Relaxed structures: GaAlSSe2

Films of GaAlSSe2 with (010) faces were cut to different thicknesses. Each has the bulk's composition, and bare surfaces. Indices refer to the conventional cell of the ordered crystal (Cc). The in-plane lattice was held at the bulk's, and all atoms relaxed.

GaAlSSe2 (Cc), relaxed in HSE06:
{"group": "Cc", "cell": {"a": 6.623, "b": 11.685, "c": 6.672, "beta": 108.61}, "sites": [["Al", "4a", 0.4649, 0.254, 0.997], ["Ga", "4a", 0.009, 0.4139, 0.0005], ["S", "4a", 0.3605, 0.4072, 0.126], ["Se", "4a", 0.3426, 0.0783, 0.1158], ["Se", "4a", 0.3527, 0.2559, 0.6131]]}

The (010) surface of GaAlSSe2 (Cc), 5.7 Å film, relaxed in HSE06:
10
Lattice="6.6726 0.0141 0 -2.1268 6.2734 0 0 0 16.9543" pbc="T T F"
Se 0.053 2.184 6.39
S 2.385 5.371 6.658
Ga 1.991 3.252 7.033
Se -0.946 5.326 8.344
Al -0.902 2.894 8.435
Al 1.37 6.038 8.519
Se 3.454 2.196 8.61
Ga 6.391 0.122 9.921
S 0.112 2.227 10.296
Se 2.326 5.327 10.564

The (010) surface of GaAlSSe2 (Cc), 5.7 Å film, relaxed in PBEsol:
10
Lattice="6.614 -0.0001 0 -2.1213 6.1912 0 0 0 16.9543" pbc="T T F"
Se 0.045 2.114 6.383
S 2.385 5.313 6.659
Ga 1.962 3.201 7.071
Se -0.974 5.277 8.25
Al -0.9 2.853 8.428
Al 1.346 5.948 8.526
Se 3.394 2.181 8.704
Ga 6.33 0.105 9.884
S 0.139 2.217 10.295
Se 2.291 5.21 10.571

The (010) surface of GaAlSSe2 (Cc), 5.7 Å film, relaxed in r2SCAN:
10
Lattice="6.6596 0.0137 0 -2.123 6.2598 0 0 0 16.9543" pbc="T T F"
Se 0.052 2.177 6.388
S 2.38 5.36 6.651
Ga 1.987 3.245 7.022
Al -0.898 2.886 8.436
Se -0.947 5.316 8.353
Al 1.37 6.023 8.518
Se 3.445 2.193 8.601
Ga 6.378 0.122 9.933
S 0.112 2.224 10.303
Se 2.32 5.313 10.567

The (010) surface of GaAlSSe2 (Cc), 11.5 Å film, relaxed in HSE06:
20
Lattice="6.6726 0.0141 0 -2.1268 6.2734 0 0 0 22.6991" pbc="T T F"
Se 0.003 2.192 6.322
S 2.385 5.361 6.641
Ga 1.935 3.247 6.968
Se -1.025 5.333 8.344
Al -0.911 2.872 8.4
Al 1.271 6.072 8.411
Se 3.421 2.207 8.538
Ga 0.037 0.061 10.323
S 0.087 2.271 10.268
Se 2.358 5.305 10.442
Se -0.978 5.298 12.257
Ga 3.373 0.068 12.376
S 3.423 2.278 12.431
Se 0.084 2.2 14.161
Al 2.426 2.879 14.299
Al 4.607 6.079 14.288
Se 2.311 5.34 14.356
Ga 5.272 3.254 15.731
S -0.951 5.354 16.058
Se 3.339 2.199 16.377

The (010) surface of GaAlSSe2 (Cc), 11.5 Å film, relaxed in PBEsol:
20
Lattice="6.614 -0.0001 0 -2.1213 6.1912 0 0 0 22.6991" pbc="T T F"
Se -0.016 2.115 6.378
S 2.384 5.297 6.681
Ga 1.903 3.191 7.045
Se -1.056 5.292 8.313
Al -0.911 2.843 8.453
Al 1.253 5.982 8.46
Se 3.359 2.193 8.674
Ga 0.046 0.065 10.329
S 0.104 2.278 10.333
Se 2.339 5.165 10.474
Se -0.968 5.165 12.226
Ga 3.353 0.065 12.37
S 3.411 2.278 12.366
Se 0.052 2.193 14.025
Al 2.396 2.843 14.247
Al 4.56 5.982 14.239
Se 2.251 5.292 14.386
Ga 5.21 3.191 15.654
S -0.923 5.297 16.018
Se 3.291 2.115 16.321

The (010) surface of GaAlSSe2 (Cc), 11.5 Å film, relaxed in r2SCAN:
20
Lattice="6.6596 0.0137 0 -2.123 6.2598 0 0 0 22.6991" pbc="T T F"
Se 0.003 2.179 6.347
S 2.378 5.352 6.637
Ga 1.933 3.241 6.974
Al -0.906 2.871 8.425
Se -1.026 5.327 8.352
Al 1.271 6.061 8.414
Se 3.411 2.207 8.55
Ga 0.039 0.06 10.335
S 0.081 2.268 10.3
Se 2.356 5.28 10.441
Se -0.974 5.273 12.258
Ga 3.369 0.067 12.364
S 3.411 2.275 12.399
Se 0.081 2.2 14.15
Al 2.424 2.877 14.274
Se 2.304 5.334 14.347
Al 4.601 6.068 14.285
Ga 5.262 3.248 15.725
S -0.952 5.345 16.062
Se 3.333 2.186 16.353

The (010) surface of GaAlSSe2 (Cc), 17.2 Å film, relaxed in HSE06:
30
Lattice="6.6726 0.0141 0 -2.1268 6.2734 0 0 0 28.444" pbc="T T F"
Se -0.009 2.19 6.274
S 2.372 5.361 6.588
Ga 1.924 3.247 6.918
Se -1.038 5.332 8.298
Al -0.921 2.871 8.353
Al 1.257 6.072 8.358
Se 3.409 2.207 8.488
S 0.076 2.27 10.221
Ga 0.025 0.061 10.28
Se 2.344 5.306 10.389
Se -0.995 5.288 12.212
Ga 3.344 0.064 12.314
S 3.435 2.272 12.39
Se 0.03 2.216 14.148
Al 2.352 2.925 14.18
Se 2.302 5.359 14.296
Al -2.048 6.055 14.264
Ga -1.056 3.194 16.13
S -0.965 5.401 16.054
Se 3.405 2.159 16.232
Se 0.071 2.162 18.055
Ga 2.298 3.204 18.164
S 2.349 5.414 18.223
Se -0.991 5.337 19.956
Se 3.362 2.202 20.146
Al 5.657 2.943 20.086
Al 1.352 6.015 20.091
Ga 6.323 0.117 21.526
S 0.099 2.218 21.856
Se 2.264 5.334 22.17

The (010) surface of GaAlSSe2 (Cc), 17.2 Å film, relaxed in PBEsol:
30
Lattice="6.614 -0.0001 0 -2.1213 6.1912 0 0 0 28.444" pbc="T T F"
Se -0.027 2.111 6.381
S 2.369 5.297 6.676
Ga 1.89 3.19 7.044
Se -1.071 5.287 8.321
Al -0.921 2.839 8.456
Al 1.237 5.981 8.455
Se 3.348 2.191 8.672
Ga 0.033 0.062 10.34
S 0.092 2.274 10.337
Se 2.324 5.163 10.468
Se -0.989 5.155 12.239
Ga 3.32 0.058 12.353
S 3.421 2.269 12.367
Se -0.004 2.219 14.07
Al 2.328 2.89 14.174
Al -2.04 5.986 14.27
Se 2.242 5.315 14.374
Ga -1.047 3.154 16.091
S -0.947 5.365 16.077
Se 3.378 2.059 16.205
Se 0.077 2.067 17.976
Ga 2.279 3.157 18.104
S 2.338 5.37 18.107
Se -1.02 5.287 19.772
Al 5.605 2.885 19.989
Al 1.325 5.935 19.988
Se 3.297 2.192 20.123
Ga 6.258 0.094 21.4
S 0.122 2.201 21.768
Se 2.22 5.206 22.063

The (010) surface of GaAlSSe2 (Cc), 17.2 Å film, relaxed in r2SCAN:
30
Lattice="6.6596 0.0137 0 -2.123 6.2598 0 0 0 28.444" pbc="T T F"
Se -0.008 2.177 6.313
S 2.365 5.351 6.6
Ga 1.921 3.24 6.939
Se -1.039 5.325 8.322
Al -0.916 2.869 8.392
Al 1.257 6.06 8.377
Se 3.4 2.206 8.514
Ga 0.028 0.059 10.309
S 0.071 2.266 10.267
Se 2.343 5.281 10.405
Se -0.99 5.265 12.23
Ga 3.34 0.065 12.318
S 3.423 2.271 12.369
Se 0.026 2.218 14.139
Al 2.349 2.925 14.167
Se 2.294 5.355 14.305
Al -2.043 6.048 14.277
Ga -1.052 3.188 16.126
S -0.968 5.394 16.075
Se 3.402 2.142 16.214
Se 0.074 2.145 18.039
Ga 2.296 3.196 18.135
S 2.339 5.403 18.177
Se -0.992 5.329 19.93
Se 3.352 2.202 20.122
Al 5.649 2.937 20.067
Al 1.352 6.005 20.052
Ga 6.312 0.117 21.505
S 0.096 2.214 21.844
Se 2.26 5.314 22.131

The (010) surface of GaAlSSe2 (Cc), 23.0 Å film, relaxed in HSE06:
40
Lattice="6.6726 0.0141 0 -2.1268 6.2734 0 0 0 34.1888" pbc="T T F"
Se -0.014 2.189 6.232
S 2.366 5.36 6.545
Ga 1.918 3.246 6.876
Al -0.927 2.871 8.31
Se -1.044 5.331 8.254
Al 1.252 6.072 8.314
Se 3.404 2.206 8.445
Ga 0.02 0.06 10.236
S 0.07 2.269 10.178
Se 2.339 5.305 10.345
Se -1 5.288 12.166
Ga 3.337 0.065 12.268
S 3.427 2.272 12.34
Se 0.022 2.215 14.103
Al 2.344 2.926 14.129
Se 2.297 5.36 14.249
Al -2.053 6.055 14.218
S -0.97 5.401 16.008
Ga -1.063 3.194 16.087
Se 3.397 2.16 16.18
Se 0.061 2.153 18.008
Ga 2.274 3.202 18.102
S 2.366 5.408 18.181
Se -1.04 5.352 19.94
Al 1.283 6.062 19.971
Se 3.358 2.222 20.086
Al 5.68 2.933 20.06
S 0.09 2.265 21.849
Ga 0.001 0.058 21.921
Se 2.336 5.295 22.022
Se -0.997 5.298 23.844
Ga 3.356 0.067 23.953
S 3.406 2.276 24.011
Se 0.067 2.199 25.744
Al 2.409 2.878 25.879
Se 2.293 5.338 25.935
Al 4.588 6.079 25.875
Ga 5.254 3.253 27.313
S -0.97 5.353 27.644
Se 3.322 2.196 27.957

The (010) surface of GaAlSSe2 (Cc), 23.0 Å film, relaxed in PBEsol:
40
Lattice="6.614 -0.0001 0 -2.1213 6.1912 0 0 0 34.1888" pbc="T T F"
Se -0.034 2.109 6.384
S 2.363 5.295 6.676
Ga 1.884 3.189 7.045
Se -1.077 5.287 8.323
Al -0.927 2.838 8.458
Al 1.232 5.98 8.455
Se 3.341 2.19 8.672
Ga 0.027 0.061 10.341
S 0.085 2.274 10.339
Se 2.318 5.162 10.469
Se -0.995 5.154 12.24
Ga 3.315 0.058 12.353
S 3.412 2.269 12.363
Se -0.013 2.217 14.078
Al 2.319 2.889 14.17
Al -2.044 5.983 14.272
Se 2.237 5.314 14.373
Ga -1.054 3.152 16.102
S -0.951 5.363 16.079
Se 3.369 2.058 16.201
Se 0.062 2.058 17.988
Ga 2.253 3.152 18.087
S 2.356 5.363 18.109
Se -1.07 5.314 19.816
Al 1.263 5.983 19.917
Al -0.988 2.889 20.019
Se 3.294 2.217 20.111
Ga 0.008 0.058 21.836
S 0.105 2.269 21.826
Se 2.312 5.153 21.949
Se -0.989 5.162 23.72
Ga 3.334 0.061 23.847
S 3.392 2.273 23.849
Se 0.034 2.19 25.517
Al 2.38 2.838 25.731
Al 4.539 5.98 25.733
Se 2.23 5.287 25.866
Ga 5.191 3.189 27.144
S -0.944 5.295 27.512
Se 3.273 2.109 27.805

The (010) surface of GaAlSSe2 (Cc), 23.0 Å film, relaxed in r2SCAN:
40
Lattice="6.6596 0.0137 0 -2.123 6.2598 0 0 0 34.1888" pbc="T T F"
Se -0.014 2.176 6.281
S 2.359 5.35 6.567
Ga 1.915 3.239 6.906
Se -1.045 5.324 8.289
Al 1.251 6.059 8.344
Al -0.922 2.868 8.359
Se 3.394 2.205 8.481
S 0.066 2.265 10.234
Ga 0.022 0.058 10.275
Se 2.337 5.281 10.371
Se -0.995 5.264 12.197
Ga 3.333 0.064 12.284
S 3.415 2.27 12.333
Se 0.018 2.217 14.109
Al 2.341 2.924 14.131
Al -2.048 6.047 14.243
Se 2.288 5.354 14.271
S -0.973 5.393 16.041
Ga -1.057 3.188 16.1
Se 3.394 2.144 16.178
Se 0.064 2.137 18.011
Ga 2.272 3.195 18.089
S 2.357 5.4 18.148
Se -1.041 5.348 19.918
Al 1.282 6.054 19.945
Se 3.348 2.224 20.08
Al -0.989 2.917 20.058
Ga 0.004 0.057 21.905
S 0.085 2.263 21.855
Se 2.334 5.271 21.992
Se -0.993 5.274 23.817
Ga 3.352 0.065 23.913
S 3.395 2.272 23.955
Se 0.064 2.198 25.707
Al 2.408 2.875 25.83
Al 4.581 6.066 25.845
Se 2.285 5.331 25.899
Ga 5.245 3.246 27.283
S -0.971 5.343 27.622
Se 3.316 2.183 27.908
